Relaxed structures from a DFT study of C on F's site in AlF3 (R-3c)

They can include metastable forms and reference structures, such as a clean host or a free molecule. Learned potentials proposed many of the starting structures, and made any amorphous part.

A periodic cell (Al38CF113, charge +2, atomic moments summing to 0.6 μB), relaxed in r2SCAN:
152
Lattice="0 0 -12.4844 7.326 9.8692 4.1615 12.21 -1.4099 -4.1615" pbc="T T T"
F 12.621 -0.079 -15.571
Al 12.185 1.374 -14.554
F 6.397 0.299 -13.541
F 11.18 0.316 -13.513
F 13.657 0.916 -13.539
F 8.759 1.091 -13.534
F 11.834 2.774 -13.501
F 16.129 5.295 -13.509
Al 4.892 0.177 -12.698
Al 9.72 -0.006 -12.487
Al 12.216 4.217 -12.479
F 3.364 -0.015 -11.727
F 8.214 -0.355 -11.47
F 5.348 1.429 -11.504
F 8.318 3.149 -11.469
F 10.773 3.863 -11.46
F 12.641 5.646 -11.47
F 18.064 8.137 -11.47
F 10.736 -1.079 -11.441
F 10.148 1.374 -11.434
F 3.439 3.118 -11.445
F 13.232 3.158 -11.424
F 5.878 3.904 -11.435
F 15.666 3.935 -11.418
F 15.645 7.389 -11.449
Al 12.207 7.054 -10.45
Al 4.872 2.83 -10.421
Al 9.743 2.804 -10.429
Al 17.05 7.055 -10.404
Al 14.65 2.903 -10.349
F 11.192 5.94 -9.454
F 6.838 -0.008 -9.385
F 11.808 0.031 -9.427
F 3.817 1.647 -9.413
F 8.715 1.74 -9.385
F 13.644 1.779 -9.358
F 6.265 2.456 -9.367
F 11.177 2.496 -9.383
F 9.301 4.208 -9.385
F 11.772 8.525 -9.405
F 16.634 8.467 -9.368
F 4.442 4.193 -9.323
F 14.178 4.28 -9.337
F 6.338 5.973 -9.334
F 16.043 6.009 -9.333
F 8.787 6.73 -9.314
F 13.593 6.75 -9.345
Al 9.8 5.574 -8.376
Al 7.302 1.425 -8.327
Al 12.184 1.437 -8.345
Al 4.897 5.637 -8.299
Al 14.608 5.671 -8.305
Al 2.508 1.556 -8.195
F 3.452 0.313 -7.351
F 1.054 0.976 -7.373
F 10.528 6.995 -7.385
F 8.289 0.329 -7.311
F 13.145 0.335 -7.291
F 5.867 1.058 -7.302
F 10.728 1.087 -7.34
F 7.737 2.836 -7.295
F 12.628 2.823 -7.275
F 10.786 4.538 -7.299
F 5.92 4.587 -7.272
F 13.183 5.331 -7.261
F 5.307 7.061 -7.257
F 14.951 7.119 -7.28
F 2.934 2.901 -7.226
F 15.607 4.617 -7.237
F 8.405 5.35 -7.247
F 8.124 8.584 -7.102
F 12.735 8.742 -7.127
Al 10.916 8.458 -6.594
Al 9.723 0.035 -6.282
Al 4.899 0.004 -6.216
Al 7.345 4.244 -6.237
Al 12.211 4.231 -6.228
Al 19.504 8.452 -6.245
Al 14.69 8.448 -6.146
C 8.993 8.632 -6.003
F 8.667 7.455 -5.287
F 6.318 -0.298 -5.17
F 11.177 -0.257 -5.245
F 9.326 1.443 -5.234
F 14.192 1.412 -5.21
F 4.448 1.451 -5.246
F 6.316 3.193 -5.189
F 11.202 3.18 -5.19
F 8.766 3.917 -5.203
F 13.623 3.901 -5.164
F 3.883 3.967 -5.184
F 16.642 5.635 -5.151
F 6.899 5.669 -5.194
F 11.8 5.696 -5.196
F 18.516 7.383 -5.191
F 6.264 8.129 -5.168
F 16.121 8.135 -5.179
F 13.699 7.364 -5.122
F 11.404 8.219 -4.993
Al 12.108 -1.332 -4.237
Al 4.869 2.848 -4.167
Al 9.772 2.828 -4.17
Al 14.627 2.807 -4.141
Al 7.183 7.028 -4.082
Al 17.106 7.035 -4.118
Al 12.307 6.981 -4.015
F 3.375 2.515 -3.21
F 8.347 6.028 -3.168
F 2.804 0.016 -3.125
F 7.768 0.018 -3.136
F 10.778 1.732 -3.131
F 5.88 1.761 -3.126
F 13.223 2.418 -3.093
F 8.338 2.511 -3.139
F 5.265 4.244 -3.097
F 10.184 4.236 -3.124
F 15.092 4.185 -3.08
F 13.248 5.871 -3.06
F 5.806 6.721 -3.064
F 10.8 6.702 -3.099
F 15.662 6.695 -3.096
F 7.709 8.45 -3.142
F 17.512 8.467 -3.107
F 12.709 8.404 -2.991
Al 7.353 1.44 -2.123
Al 2.385 1.455 -2.14
Al 9.762 5.633 -2.074
Al 4.818 5.625 -2.031
Al 14.697 5.604 -2.03
F 3.938 1.222 -1.233
F 8.719 4.584 -1.066
F 16.083 8.822 -1.052
F 8.73 9.524 -1.061
F 1.42 0.352 -1.002
F 6.883 2.812 -1.049
F 3.837 4.54 -1.021
F 13.676 4.54 -1
F 6.28 5.301 -1.024
F 11.196 5.264 -1.045
F 14.247 7.044 -1.034
F 9.345 7.052 -1.049
F 11.168 8.844 -1.044
Al 7.308 4.232 -0.005
Al 9.742 8.466 -0.008
Al 14.657 8.472 -0.01
F 10.778 7.415 1.02
F 13.222 8.14 1.032
F 7.755 5.626 1.058
F 5.907 7.392 1.082
F 8.334 8.107 1.054
Al 7.345 7.031 2.099
F 6.938 8.465 3.158

A periodic cell (Al16CF47, charge -3), relaxed in r2SCAN:
64
Lattice="-4.884 -8.4593 0 -9.768 0 0 -4.884 -2.8198 -8.323" pbc="T T T"
Al -12.201 -7.028 -8.261
Al -7.347 -7.103 -8.243
Al -14.453 -2.868 -8.066
F -9.716 -9.592 -7.757
F -13.748 -4.39 -7.509
F -11.061 -3.271 -7.363
F -14.16 -9.879 -7.276
F -16.026 -8.167 -7.294
F -13.743 -7.34 -7.33
F -11.781 -5.586 -7.264
F -8.658 -3.892 -7.333
F -11.397 -8.055 -7.199
F -6.898 -5.691 -7.211
F -6.256 -3.212 -7.244
F -8.645 -7.575 -7.148
Al -14.602 -8.458 -6.238
Al -7.3 -4.235 -6.219
Al -12.36 -4.039 -6.25
Al -9.189 -9.2 -6.133
C -13.165 -2.36 -5.847
F -10.755 -9.448 -5.194
F -13.17 -8.743 -5.192
F -15.049 -7.037 -5.208
F -13.215 -5.329 -5.159
F -8.385 -5.21 -5.196
F -7.705 -2.777 -5.232
F -15.532 -9.479 -5.147
F -10.358 -6.906 -5.116
F -5.92 -4.597 -5.146
F -10.879 -4.422 -5.133
F -8.324 -8.338 -4.867
Al -12.297 -1.477 -4.353
Al -12.146 -9.825 -4.189
Al -9.863 -5.602 -4.181
Al -14.615 -5.65 -4.149
F -6.29 -6.003 -3.151
F -11.208 -2.518 -3.2
F -8.707 -1.762 -3.16
F -11.767 -8.457 -3.07
F -6.894 -8.537 -3.122
F -13.636 -6.751 -3.079
F -8.76 -6.608 -3.069
F -9.379 -4.204 -3.128
F -6.28 -2.476 -3.146
F -11.243 -5.909 -3.008
F -4.452 -4.279 -3.049
F -3.824 -1.774 -3.001
Al -7.289 -7.106 -2.116
Al -9.805 -2.793 -2.102
Al -4.864 -2.829 -2.067
Al -12.202 -7.059 -2.031
F -5.898 -7.571 -1.189
F -8.346 -8.125 -1.063
F -7.679 -5.666 -1.05
F -8.341 -3.228 -1.107
F -10.187 -1.418 -1.1
F -5.287 -1.398 -1.076
F -13.127 -8.175 -0.959
F -10.739 -7.362 -1.024
F -12.644 -5.668 -0.997
F -10.836 -3.874 -1.024
F -5.908 -3.854 -1.044
F -3.504 -3.213 -0.923
Al -4.835 -0.005 -0.012

A periodic cell (Al16CF47, charge -3), relaxed in r2SCAN:
64
Lattice="-4.884 -8.4593 0 -9.768 0 0 -4.884 -2.8198 -8.323" pbc="T T T"
Al -14.656 -11.243 -8.297
Al -12.257 -7.086 -8.271
Al -7.333 -7.066 -8.299
F -13.484 -3.974 -7.672
F -9.346 -9.847 -7.359
F -16.144 -8.242 -7.369
F -11.719 -5.639 -7.356
F -14.222 -9.865 -7.271
F -13.702 -7.478 -7.304
F -8.775 -7.391 -7.267
F -6.857 -5.68 -7.265
F -8.657 -3.86 -7.267
F -11.144 -3.117 -7.266
F -11.209 -8.144 -7.237
F -6.209 -3.227 -7.218
Al -12.226 -4.205 -6.253
Al -14.769 -8.493 -6.171
Al -9.749 -8.51 -6.219
Al -7.24 -4.283 -6.185
F -13.229 -5.758 -5.613
F -15.308 -7.197 -5.259
F -10.607 -4.683 -5.348
F -15.716 -9.688 -5.23
F -10.821 -9.54 -5.21
F -13.269 -8.865 -5.191
F -8.358 -8.747 -5.176
F -10.206 -7.099 -5.183
F -8.267 -5.372 -5.2
F -7.711 -2.865 -5.152
F -5.884 -4.639 -5.128
C -13.097 -3.195 -4.972
Al -13.978 -4.695 -4.408
Al -12.224 -9.864 -4.151
Al -9.724 -5.657 -4.196
Al -2.61 -1.672 -4.207
F -13.502 -6.416 -3.288
F -11.816 -8.398 -3.179
F -6.961 -8.559 -3.126
F -8.828 -6.759 -3.111
F -11.123 -5.916 -3.107
F -9.302 -4.228 -3.149
F -8.738 -1.751 -3.08
F -6.442 -5.985 -3.039
F -11.173 -2.482 -3.026
F -6.348 -2.406 -3.043
F -4.652 -4.27 -2.758
F -3.962 -1.577 -2.837
Al -7.318 -7.102 -2.151
Al -12.261 -6.947 -2.183
Al -9.778 -2.841 -2.077
Al -4.928 -2.757 -1.961
F -13.329 -8.006 -1.217
F -10.851 -7.393 -1.065
F -12.664 -5.584 -1.071
F -10.236 -1.428 -1.058
F -8.392 -8.112 -1.042
F -5.979 -7.468 -0.978
F -7.777 -5.69 -0.975
F -10.783 -3.925 -1.026
F -8.379 -3.216 -1.037
F -5.96 -3.849 -0.944
F -3.471 -3.103 -0.912
F -5.392 -1.404 -0.901
Al -9.737 -0.02 -0.031

A periodic cell (Al38CF113, charge -3), relaxed in r2SCAN:
152
Lattice="0 0 -12.4844 7.326 9.8692 4.1615 12.21 -1.4099 -4.1615" pbc="T T T"
F 12.627 0.022 -15.666
Al 12.245 1.385 -14.563
F 11.754 2.842 -13.562
F 6.326 0.333 -13.529
F 11.162 0.381 -13.544
F 8.744 1.05 -13.509
F 13.625 1.173 -13.505
F 16.079 5.284 -13.52
Al 4.894 -0.008 -12.49
Al 9.793 -0.012 -12.48
Al 12.175 4.235 -12.528
F 3.486 -0.326 -11.521
F 5.334 1.407 -11.462
F 10.175 1.433 -11.451
F 8.351 3.196 -11.486
F 13.188 3.192 -11.462
F 10.77 3.898 -11.456
F 15.652 3.879 -11.464
F 12.62 5.655 -11.504
F 10.757 -1.007 -11.372
F 8.342 -0.345 -11.448
F 5.902 3.854 -11.42
F 15.727 7.402 -11.413
F 18.168 8.053 -11.418
F 13.147 -0.112 -11.165
Al 14.643 2.763 -10.461
Al 4.839 2.775 -10.382
Al 9.759 2.836 -10.416
Al 12.209 7.025 -10.413
Al 12.192 -1.316 -10.306
Al 17.19 6.979 -10.343
F 6.922 -0.01 -9.354
F 3.845 1.736 -9.379
F 8.739 1.76 -9.391
F 13.603 1.786 -9.352
F 6.296 2.454 -9.355
F 4.43 4.24 -9.418
F 9.352 4.233 -9.39
F 14.235 4.207 -9.398
F 11.203 5.913 -9.438
F 6.305 5.978 -9.377
F 16.073 5.956 -9.369
F 8.751 6.683 -9.418
F 13.637 6.67 -9.378
F 11.831 8.445 -9.389
F 11.172 2.502 -9.344
F 16.726 8.427 -9.336
F 11.666 0.038 -9.229
Al 2.275 1.169 -8.376
Al 7.326 1.417 -8.31
Al 12.197 1.448 -8.298
Al 4.887 5.597 -8.324
Al 14.66 5.602 -8.334
Al 9.765 5.66 -8.33
Al 7.37 9.828 -8.309
F 8.429 8.621 -7.631
F 10.343 7.073 -7.456
F 5.872 4.447 -7.397
F 8.318 5.234 -7.384
F 8.374 0.356 -7.284
F 13.243 0.384 -7.298
F 2.829 2.816 -7.325
F 7.768 2.811 -7.291
F 12.637 2.851 -7.278
F 15.542 4.501 -7.252
F 10.775 4.57 -7.286
F 13.19 5.319 -7.304
F 5.305 7.003 -7.291
F 15.076 7.035 -7.3
F 13.259 8.795 -7.295
F 5.948 1.063 -7.236
F 10.795 1.121 -7.196
F 3.503 0.456 -7.149
Al 9.77 8.471 -6.269
Al 4.893 0.009 -6.22
Al 9.777 0.009 -6.203
Al 7.291 4.254 -6.239
Al 12.203 4.252 -6.239
Al 14.669 8.444 -6.245
F 8.85 6.912 -5.61
F 11.404 8.016 -5.389
F 6.701 5.495 -5.277
F 6.331 -0.378 -5.176
F 11.183 -0.356 -5.162
F 9.336 1.399 -5.159
F 14.238 1.427 -5.219
F 6.329 3.04 -5.236
F 11.2 3.158 -5.212
F 3.865 3.855 -5.229
F 8.756 3.855 -5.229
F 13.645 3.894 -5.212
F 11.828 5.601 -5.155
F 13.746 7.34 -5.178
F 6.354 8.026 -5.16
F 16.094 8.14 -5.194
F 4.501 1.371 -5.104
F 16.566 5.639 -5.107
F 18.498 7.5 -5.045
C 8.937 9.508 -4.983
Al 8.039 7.993 -4.414
Al 4.912 2.844 -4.17
Al 9.764 2.848 -4.162
Al 14.661 2.828 -4.17
Al 12.245 7.08 -4.188
Al 17.068 7.051 -4.135
F 8.455 6.267 -3.254
F 10.152 4.278 -3.154
F 2.9 0.005 -3.096
F 7.756 0.002 -3.106
F 5.908 1.764 -3.088
F 10.795 1.789 -3.128
F 3.462 2.495 -3.127
F 8.351 2.48 -3.096
F 13.225 2.495 -3.146
F 5.286 4.223 -3.11
F 15.076 4.238 -3.12
F 13.257 6.005 -3.118
F 10.88 6.747 -3.094
F 15.655 6.751 -3.061
F 12.67 8.491 -3.136
F 17.477 8.466 -3.062
F 5.688 6.802 -3.044
F 7.556 8.433 -2.762
Al 9.706 5.738 -2.168
Al 2.461 1.431 -2.092
Al 7.332 1.416 -2.072
Al 14.655 5.638 -2.07
Al 4.862 5.695 -2.109
F 1.406 0.388 -1.11
F 3.9 1.086 -1.063
F 13.617 4.571 -1.069
F 8.671 4.651 -1.124
F 11.133 5.294 -1.062
F 6.909 2.817 -1.031
F 3.863 4.58 -1.046
F 6.245 5.298 -1.001
F 14.248 7.026 -0.991
F 9.36 7.094 -1.023
F 11.224 8.785 -1.012
F 16.078 8.804 -1.019
F 8.754 9.619 -0.923
Al 7.291 4.256 -0.019
Al 14.682 8.439 0.037
Al 9.772 8.488 0.007
F 3.456 3.152 1.004
F 7.728 5.651 1.024
F 5.868 7.365 1.042
F 8.341 8.121 1.049
F 10.782 7.407 1.05
F 13.252 8.101 1.063
Al 7.309 7.059 2.077
F 6.833 8.487 3.039

A periodic cell (Al16CF47, charge +1), relaxed in r2SCAN:
64
Lattice="-4.884 -8.4593 0 -9.768 0 0 -4.884 -2.8198 -8.323" pbc="T T T"
Al -9.748 -11.261 -8.294
Al -7.347 -7.065 -8.318
F -11.2 -3.205 -7.495
F -14.219 -9.785 -7.42
F -11.241 -8.138 -7.265
F -8.773 -7.412 -7.274
F -13.627 -7.228 -7.338
F -11.713 -5.652 -7.341
F -6.932 -5.655 -7.299
F -8.746 -3.839 -7.288
F -6.308 -3.157 -7.278
F -9.318 -9.877 -7.203
F -16.105 -8.156 -7.186
F -13.62 -3.865 -7.244
Al -14.531 -8.348 -6.409
Al -12.129 -4.249 -6.326
Al -7.325 -4.243 -6.255
Al -9.804 -8.452 -6.218
F -10.735 -1.956 -5.522
F -13.326 -8.902 -5.258
F -10.705 -4.627 -5.269
F -5.872 -4.621 -5.255
C -11.955 -2.489 -5.253
F -10.815 -9.542 -5.183
F -15.041 -7.134 -5.191
F -10.207 -7.063 -5.18
F -13.172 -5.255 -5.216
F -8.317 -5.32 -5.202
F -7.747 -2.86 -5.19
F -8.359 -8.717 -5.106
Al -9.748 -5.653 -4.157
Al -14.619 -5.63 -4.193
Al -7.372 -1.458 -4.151
Al -7.569 -9.726 -3.841
F -11.87 -8.482 -3.158
F -4.443 -4.16 -3.206
F -8.859 -1.757 -3.166
F -6.78 -8.367 -3.136
F -13.635 -6.668 -3.121
F -8.712 -6.698 -3.115
F -11.195 -5.985 -3.139
F -6.282 -5.924 -3.12
F -9.423 -4.204 -3.128
F -6.408 -2.532 -3.069
F -4.113 -1.636 -3.031
F -11.333 -2.395 -2.922
Al -12.201 -7.059 -2.1
Al -7.277 -6.972 -2.055
Al -4.955 -2.886 -2.051
Al -9.78 -2.817 -2.035
F -10.713 -7.429 -1.159
F -8.273 -8.159 -1.105
F -5.849 -4.03 -1.056
F -3.458 -3.205 -1.081
F -8.278 -3.145 -1.097
F -13.214 -8.093 -1.025
F -5.874 -7.341 -0.999
F -12.58 -5.669 -1.013
F -7.788 -5.63 -1.014
F -10.745 -3.915 -0.973
F -5.303 -1.499 -1
F -10.152 -1.402 -0.991
Al -9.727 -8.475 -0.086
Al -7.284 -4.214 -0.038

A periodic cell (Al38CF113, charge +3), relaxed in r2SCAN:
152
Lattice="0 0 -12.4844 7.326 9.8692 4.1615 12.21 -1.4099 -4.1615" pbc="T T T"
F 12.593 -0.005 -15.637
Al 12.111 1.452 -14.712
F 13.636 1.27 -13.737
F 11.753 2.86 -13.613
F 6.347 0.364 -13.489
F 11.264 0.379 -13.511
F 8.812 1.084 -13.523
F 16.17 5.253 -13.477
Al 12.192 4.241 -12.558
Al 4.92 -0.027 -12.504
Al 9.785 -0.012 -12.485
F 13.371 2.697 -11.602
F 8.392 3.165 -11.485
F 10.88 3.811 -11.457
F 5.956 3.99 -11.499
F 18.059 8.132 -11.488
F 10.742 -1.102 -11.409
F 8.342 -0.326 -11.443
F 5.255 1.419 -11.422
F 10.234 1.375 -11.433
F 3.446 3.119 -11.366
F 15.671 3.924 -11.377
F 12.685 5.518 -11.408
F 15.687 7.309 -11.412
F 12.978 -0.109 -11.321
Al 5.005 2.941 -10.536
Al 9.79 2.781 -10.417
Al 12.241 7.012 -10.408
Al 17.128 7.034 -10.389
Al 14.811 2.914 -10.18
F 6.888 0.015 -9.369
F 8.737 1.753 -9.38
F 6.247 2.454 -9.37
F 11.229 2.455 -9.373
F 9.366 4.201 -9.41
F 6.35 5.911 -9.355
F 11.213 5.953 -9.384
F 11.809 8.434 -9.358
F 16.716 8.459 -9.367
F 2.206 -0.17 -9.267
F 11.755 -0.038 -9.258
F 4.076 0.994 -9.253
F 13.69 1.775 -9.336
F 4.438 4.121 -9.303
F 14.173 4.285 -9.346
F 16.124 5.978 -9.314
F 8.775 6.722 -9.335
F 13.666 6.718 -9.346
C 2.964 0.836 -8.518
Al 9.782 5.572 -8.37
Al 7.325 1.409 -8.329
Al 12.201 1.41 -8.277
Al 4.942 5.614 -8.273
Al 14.677 5.682 -8.274
Al 1.79 2.401 -7.945
F 3.365 0.055 -7.421
F 8.291 0.316 -7.291
F 13.239 0.356 -7.266
F 5.851 1.017 -7.294
F 10.743 1.1 -7.282
F 7.711 2.807 -7.286
F 12.654 2.827 -7.273
F 10.795 4.56 -7.288
F 15.681 4.56 -7.27
F 8.345 5.283 -7.318
F 13.232 5.327 -7.258
F 10.256 6.986 -7.276
F 8.199 8.805 -7.333
F 13.222 8.81 -7.26
F 5.881 4.526 -7.24
F 5.372 7.021 -7.244
F 15.079 7.064 -7.227
F 10.799 9.406 -7.196
F 3.156 2.902 -7.02
Al 9.59 8.362 -6.499
Al 9.727 0.014 -6.264
Al 7.341 4.235 -6.234
Al 12.227 4.236 -6.246
Al 19.46 8.434 -6.161
Al 14.672 8.49 -6.233
Al 5.032 -0.037 -6.131
F 6.416 -0.373 -5.154
F 11.177 -0.275 -5.247
F 4.506 1.417 -5.23
F 9.291 1.442 -5.25
F 14.275 1.404 -5.196
F 6.355 3.169 -5.16
F 11.21 3.191 -5.199
F 8.779 3.939 -5.23
F 13.675 3.938 -5.2
F 16.662 5.624 -5.187
F 6.955 5.683 -5.222
F 11.812 5.711 -5.191
F 18.51 7.331 -5.171
F 8.868 7.419 -5.22
F 13.53 7.46 -5.185
F 6.393 8.153 -5.227
F 16.037 8.094 -5.147
F 3.971 4.003 -5.003
Al 12.112 -1.373 -4.251
Al 9.734 2.846 -4.211
Al 14.662 2.82 -4.176
Al 4.963 2.804 -4.082
Al 17.078 7.015 -4.124
Al 7.334 7.077 -4.149
Al 12.409 6.865 -3.982
F 10.686 1.725 -3.185
F 13.146 2.511 -3.243
F 10.216 4.258 -3.158
F 10.827 6.769 -3.201
F 7.772 8.539 -3.154
F 2.869 -0.016 -3.117
F 7.797 -0.044 -3.068
F 5.934 1.682 -3.11
F 3.508 2.429 -3.097
F 8.329 2.501 -3.141
F 8.385 6.039 -3.15
F 15.646 6.647 -3.093
F 5.913 6.727 -3.124
F 12.654 8.407 -3.098
F 17.487 8.447 -3.113
F 15.121 4.148 -3.048
F 5.383 4.198 -3.026
F 13.277 5.787 -3.002
Al 2.45 1.39 -2.072
Al 7.379 1.404 -2.07
Al 4.918 5.641 -2.06
Al 9.8 5.666 -2.123
Al 14.751 5.557 -1.987
F 8.845 4.587 -1.071
F 6.39 5.352 -1.052
F 11.27 5.358 -1.1
F 9.409 7.076 -1.087
F 11.219 8.84 -1.062
F 8.765 9.539 -1.069
F 1.402 0.334 -1.04
F 3.842 1.012 -0.982
F 6.953 2.839 -1.047
F 3.917 4.561 -0.994
F 14.279 6.99 -1.007
F 16.117 8.781 -1.018
F 13.728 4.468 -0.941
Al 7.42 4.269 -0.056
Al 9.779 8.454 0.006
Al 14.731 8.405 0.057
F 7.825 5.641 1.035
F 10.832 7.367 1.003
F 8.351 8.1 1.027
F 13.257 8.059 1.033
F 5.891 7.343 1.058
Al 7.341 7.027 2.076
F 6.872 8.455 3.08

A periodic cell (Al16CF47, charge +3), relaxed in r2SCAN:
64
Lattice="-4.884 -8.4593 0 -9.768 0 0 -4.884 -2.8198 -8.323" pbc="T T T"
Al -9.773 -11.228 -8.315
F -8.864 -7.381 -7.453
F -13.61 -7.228 -7.352
F -11.307 -3.237 -7.396
F -6.351 -3.178 -7.377
F -11.295 -8.207 -7.281
F -16.096 -8.078 -7.27
F -6.995 -5.65 -7.31
F -13.766 -3.934 -7.283
F -14.394 -9.877 -7.218
F -11.596 -5.704 -7.209
F -8.822 -3.886 -7.241
F -9.321 -9.898 -7.134
Al -14.56 -8.321 -6.407
Al -12.347 -4.341 -6.44
Al -9.837 -8.367 -6.321
Al -7.325 -4.228 -6.283
F -8.32 -8.396 -5.307
F -10.201 -6.862 -5.284
F -13.225 -5.361 -5.267
F -5.889 -4.669 -5.285
F -7.635 -2.799 -5.256
F -13.327 -8.86 -5.245
F -15.13 -7.193 -5.15
F -10.738 -9.366 -5.118
F -8.337 -5.265 -5.123
F -10.155 -3.533 -5
F -11.477 -1.719 -5.027
C -11.455 -3.387 -4.865
Al -12.228 -9.871 -4.189
Al -4.913 -5.669 -4.173
Al -7.68 -9.234 -4.013
Al -9.542 -5.826 -3.979
F -11.702 -3.395 -3.555
F -11.107 -6.015 -3.189
F -4.504 -4.189 -3.233
F -8.89 -1.9 -3.235
F -3.942 -1.706 -3.244
F -11.92 -8.487 -3.113
F -8.623 -7.037 -3.116
F -13.634 -6.66 -3.122
F -6.347 -5.983 -3.105
F -6.367 -2.471 -3.097
F -6.665 -8.48 -2.909
F -9.237 -4.391 -2.913
Al -12.21 -7.053 -2.086
Al -4.916 -2.858 -2.108
Al -7.223 -6.982 -1.904
Al -9.526 -2.866 -1.915
F -3.395 -3.134 -1.194
F -10.727 -7.416 -1.115
F -12.535 -5.603 -1.105
F -10.133 -1.376 -1.136
F -5.247 -1.431 -1.082
F -13.203 -8.068 -0.97
F -7.813 -5.562 -1.045
F -5.802 -3.976 -1.04
F -10.728 -3.797 -1.047
F -8.099 -2.998 -0.96
F -8.256 -8.079 -0.934
F -5.802 -7.212 -0.93
Al -2.471 -4.199 -0.06
Al -7.212 -4.224 -0.007
Al -4.9 -0.022 -0.019

A periodic cell (Al38CF113, charge +2, atomic moments summing to 0.6 μB), relaxed in r2SCAN:
152
Lattice="0 0 -12.4844 7.326 9.8692 4.1615 12.21 -1.4099 -4.1615" pbc="T T T"
F 12.612 0.036 -15.598
Al 12.084 1.494 -14.695
F 13.625 1.345 -13.692
F 11.713 2.866 -13.592
F 6.327 0.364 -13.523
F 11.259 0.381 -13.503
F 8.786 1.091 -13.548
F 16.085 5.247 -13.535
Al 4.9 -0.002 -12.512
Al 9.754 -0.001 -12.496
Al 12.197 4.24 -12.509
F 8.313 -0.313 -11.461
F 10.205 1.394 -11.46
F 5.274 1.465 -11.472
F 13.252 3.05 -11.509
F 8.345 3.171 -11.495
F 10.805 3.864 -11.452
F 5.935 4.025 -11.518
F 10.701 -1.095 -11.399
F 3.447 -0.343 -11.417
F 3.435 3.139 -11.367
F 15.654 3.921 -11.421
F 12.664 5.605 -11.444
F 15.682 7.349 -11.429
F 18.13 8.11 -11.439
F 12.94 -0.16 -11.334
Al 5.012 2.957 -10.555
Al 9.76 2.791 -10.437
Al 12.219 7.037 -10.417
Al 17.11 7.037 -10.4
Al 14.658 2.933 -10.303
F 6.896 -0.002 -9.356
F 8.722 1.744 -9.401
F 13.62 1.758 -9.39
F 11.182 2.443 -9.378
F 6.252 2.452 -9.393
F 9.313 4.185 -9.411
F 6.313 5.933 -9.387
F 11.202 5.928 -9.424
F 8.774 6.684 -9.388
F 13.644 6.739 -9.357
F 11.782 8.442 -9.351
F 16.7 8.472 -9.382
F 11.72 -0.054 -9.259
F 4.218 0.893 -9.263
F 4.439 4.123 -9.327
F 14.162 4.293 -9.344
F 16.089 5.982 -9.349
C 3.076 0.588 -8.635
Al 9.771 5.558 -8.398
Al 7.328 1.4 -8.328
Al 12.184 1.407 -8.297
Al 4.89 5.639 -8.319
Al 14.65 5.686 -8.295
Al 1.868 2.006 -8.116
F 3.424 -0.028 -7.405
F 10.253 6.957 -7.365
F 8.319 0.334 -7.281
F 13.225 0.357 -7.275
F 5.871 1.041 -7.284
F 10.763 1.09 -7.252
F 7.703 2.825 -7.315
F 12.643 2.827 -7.305
F 10.773 4.522 -7.324
F 5.87 4.569 -7.28
F 15.655 4.582 -7.279
F 8.339 5.293 -7.326
F 13.205 5.335 -7.279
F 5.325 7.044 -7.288
F 15.084 7.083 -7.28
F 13.209 8.836 -7.266
F 2.957 2.902 -7.186
F 8.399 8.889 -7.197
Al 9.849 8.293 -6.378
Al 7.314 4.249 -6.265
Al 12.207 4.228 -6.263
Al 5.028 -0.059 -6.162
Al 9.757 -0.004 -6.236
Al 14.664 8.477 -6.239
Al 19.417 8.414 -6.148
F 4.459 1.407 -5.28
F 8.749 3.917 -5.254
F 11.199 -0.337 -5.199
F 9.298 1.419 -5.23
F 14.269 1.402 -5.195
F 6.303 3.184 -5.214
F 11.19 3.158 -5.223
F 13.662 3.903 -5.246
F 11.778 5.639 -5.22
F 16.65 5.618 -5.179
F 6.954 5.686 -5.228
F 18.506 7.3 -5.16
F 13.647 7.389 -5.213
F 8.795 7.537 -5.182
F 6.333 8.138 -5.209
F 11.207 8.101 -5.236
F 16.085 8.114 -5.193
F 6.407 -0.324 -5.148
F 3.86 3.937 -5.142
Al 12.211 -1.395 -4.166
Al 4.894 2.819 -4.159
Al 9.719 2.849 -4.22
Al 14.642 2.833 -4.19
Al 12.254 7.016 -4.166
Al 7.322 7.086 -4.157
Al 17.057 7.025 -4.125
F 5.898 1.724 -3.152
F 10.664 1.731 -3.176
F 8.3 2.514 -3.161
F 13.132 2.522 -3.239
F 10.187 4.251 -3.171
F 8.369 6.048 -3.15
F 2.854 0.001 -3.139
F 7.784 -0.019 -3.09
F 3.464 2.453 -3.14
F 5.307 4.226 -3.111
F 15.068 4.196 -3.109
F 13.224 5.936 -3.125
F 5.894 6.733 -3.13
F 10.81 6.745 -3.144
F 15.634 6.697 -3.103
F 12.714 8.424 -3.094
F 7.73 8.55 -3.146
F 17.5 8.452 -3.116
Al 2.445 1.404 -2.089
Al 7.34 1.421 -2.101
Al 4.886 5.647 -2.085
Al 14.645 5.618 -2.069
Al 9.803 5.668 -2.12
F 6.918 2.843 -1.064
F 8.811 4.584 -1.096
F 6.363 5.339 -1.095
F 11.222 5.335 -1.06
F 9.37 7.076 -1.073
F 8.75 9.548 -1.083
F 1.437 0.346 -1.028
F 3.871 1.048 -1.045
F 13.644 4.531 -1.04
F 3.905 4.556 -1.012
F 14.245 7.031 -1.023
F 11.224 8.825 -1.048
F 16.113 8.774 -1.021
Al 7.396 4.278 -0.079
Al 14.703 8.428 0.04
Al 9.763 8.464 -0.008
F 7.796 5.667 0.996
F 10.797 7.397 1.018
F 8.328 8.131 1.023
F 13.238 8.108 1.039
F 5.874 7.381 1.083
Al 7.335 7.042 2.072
F 6.957 8.433 3.164
